Relaxed structures: Hf6Sn2Ge

The outermost plane of Sn on both faces of a (10-10) film of Hf6Sn2Ge was replaced by Zn, In or Pb. The film has 18 atoms in its cell. They relaxed, at the in-plane lattice that an earlier step gave it.

A (10-10) film of Hf6Sn2Ge, about 13 Å thick (on the ordered crystal's own axes), relaxed in PBEsol:
18
Lattice="7.5443 0 0 0 3.7725 0 0 0 24.6724" pbc="T T F"
Sn 7.531 0 6.746
Hf 2.312 1.886 6.74
Hf 4.721 0 7.398
Hf 6.723 1.886 9.015
Hf 1.891 0 9.075
Ge 3.798 1.886 9.066
Hf 4.704 0 10.713
Sn 7.53 0 11.23
Hf 2.284 1.886 11.655
Hf 6.056 1.886 13.018
Sn 3.758 0 13.442
Hf 0.932 0 13.959
Hf 5.663 0 15.597
Ge 0.025 1.886 15.606
Hf 2.95 1.886 15.657
Hf 0.949 0 17.274
Sn 3.759 0 17.927
Hf 6.084 1.886 17.932

A (10-10) film of Hf6Sn2Ge, about 13 Å thick (on the ordered crystal's own axes), relaxed in r2SCAN:
18
Lattice="7.5443 0 0 0 3.7725 0 0 0 24.6724" pbc="T T F"
Sn 7.527 0 6.691
Hf 2.301 1.886 6.657
Hf 4.712 0 7.31
Hf 1.889 0 9.043
Ge 3.809 1.886 9.007
Hf 6.745 1.886 8.98
Hf 4.697 0 10.688
Sn 7.53 0 11.223
Hf 2.283 1.886 11.648
Hf 6.055 1.886 13.025
Sn 3.758 0 13.449
Hf 0.924 0 13.984
Hf 5.661 0 15.63
Ge 0.037 1.886 15.665
Hf 2.973 1.886 15.692
Hf 0.94 0 17.363
Sn 3.755 0 17.982
Hf 6.073 1.886 18.016

A (10-10) film of Hf6Sn2Ge, about 13 Å thick (on the ordered crystal's own axes), with Zn for the outermost Sn, relaxed in PBEsol:
18
Lattice="7.5443 0 0 0 3.7725 0 0 0 24.1906" pbc="T T F"
Hf 2.263 1.886 6.528
Zn 0.059 0 6.791
Hf 4.766 0 7.156
Hf 1.85 0 8.823
Ge 3.775 1.886 8.811
Hf 6.711 1.886 8.801
Hf 4.703 0 10.452
Sn 7.53 0 11.015
Hf 2.292 1.886 11.404
Hf 6.065 1.886 12.787
Sn 3.758 0 13.176
Hf 0.931 0 13.739
Hf 5.622 0 15.368
Ge 0.003 1.886 15.379
Hf 2.939 1.886 15.389
Hf 0.993 0 17.035
Zn 3.831 0 17.4
Hf 6.035 1.886 17.663

A (10-10) film of Hf6Sn2Ge, about 13 Å thick (on the ordered crystal's own axes), with Zn for the outermost Sn, relaxed in r2SCAN:
18
Lattice="7.5443 0 0 0 3.7725 0 0 0 24.1906" pbc="T T F"
Hf 2.245 1.886 6.436
Zn 0.067 0 6.727
Hf 4.764 0 7.06
Ge 3.788 1.886 8.746
Hf 1.848 0 8.787
Hf 6.731 1.886 8.76
Hf 4.691 0 10.432
Sn 7.528 0 11.001
Hf 2.288 1.886 11.397
Hf 6.06 1.886 12.793
Sn 3.755 0 13.189
Hf 0.919 0 13.759
Hf 5.62 0 15.403
Ge 0.015 1.886 15.445
Hf 2.959 1.886 15.431
Hf 0.992 0 17.131
Zn 3.839 0 17.463
Hf 6.017 1.886 17.755

A (10-10) film of Hf6Sn2Ge, about 13 Å thick (on the ordered crystal's own axes), with In for the outermost Sn, relaxed in PBEsol:
18
Lattice="7.5443 0 0 0 3.7725 0 0 0 24.1906" pbc="T T F"
In 0.037 0 6.437
Hf 2.396 1.886 6.465
Hf 4.738 0 7.189
Hf 1.85 0 8.803
Ge 3.754 1.886 8.847
Hf 6.684 1.886 8.798
Hf 4.691 0 10.476
Sn 7.522 0 10.988
Hf 2.275 1.886 11.416
Hf 6.048 1.886 12.775
Sn 3.75 0 13.203
Hf 0.919 0 13.714
Ge 7.526 1.886 15.344
Hf 5.623 0 15.387
Hf 2.912 1.886 15.393
Hf 0.966 0 17.002
Hf 6.169 1.886 17.725
In 3.81 0 17.753

A (10-10) film of Hf6Sn2Ge, about 13 Å thick (on the ordered crystal's own axes), with In for the outermost Sn, relaxed in r2SCAN:
18
Lattice="7.5443 0 0 0 3.7725 0 0 0 24.1906" pbc="T T F"
In 0.029 0 6.368
Hf 2.365 1.886 6.38
Hf 4.73 0 7.091
Hf 1.851 0 8.772
Ge 3.77 1.886 8.783
Hf 6.716 1.886 8.759
Hf 4.687 0 10.452
Sn 7.525 0 10.98
Hf 2.277 1.886 11.408
Hf 6.049 1.886 12.783
Sn 3.753 0 13.211
Hf 0.915 0 13.739
Hf 5.623 0 15.419
Hf 2.944 1.886 15.432
Ge 7.542 1.886 15.408
Hf 0.958 0 17.099
In 3.801 0 17.823
Hf 6.138 1.886 17.811

A (10-10) film of Hf6Sn2Ge, about 13 Å thick (on the ordered crystal's own axes), with Pb for the outermost Sn, relaxed in PBEsol:
18
Lattice="7.5443 0 0 0 3.7725 0 0 0 24.1906" pbc="T T F"
Pb 7.508 0 6.326
Hf 2.377 1.886 6.49
Hf 4.734 0 7.198
Hf 1.871 0 8.807
Hf 6.708 1.886 8.793
Ge 3.771 1.886 8.852
Hf 4.708 0 10.474
Sn 7.535 0 10.99
Hf 2.282 1.886 11.414
Hf 6.054 1.886 12.776
Sn 3.762 0 13.2
Hf 0.936 0 13.716
Ge -0.001 1.886 15.339
Hf 5.643 0 15.384
Hf 2.936 1.886 15.397
Hf 0.962 0 16.992
Hf 6.149 1.886 17.701
Pb 3.736 0 17.865

A (10-10) film of Hf6Sn2Ge, about 13 Å thick (on the ordered crystal's own axes), with Pb for the outermost Sn, relaxed in r2SCAN:
18
Lattice="7.5443 0 0 0 3.7725 0 0 0 24.1906" pbc="T T F"
Pb 7.502 0 6.271
Hf 2.358 1.886 6.413
Hf 4.727 0 7.108
Hf 1.873 0 8.778
Ge 3.788 1.886 8.791
Hf 6.731 1.886 8.754
Hf 4.699 0 10.452
Sn 7.534 0 10.981
Hf 2.282 1.886 11.407
Hf 6.054 1.886 12.784
Sn 3.762 0 13.21
Hf 0.927 0 13.738
Hf 5.645 0 15.413
Ge 0.016 1.886 15.399
Hf 2.959 1.886 15.436
Hf 0.955 0 17.082
Hf 6.13 1.886 17.778
Pb 3.73 0 17.919
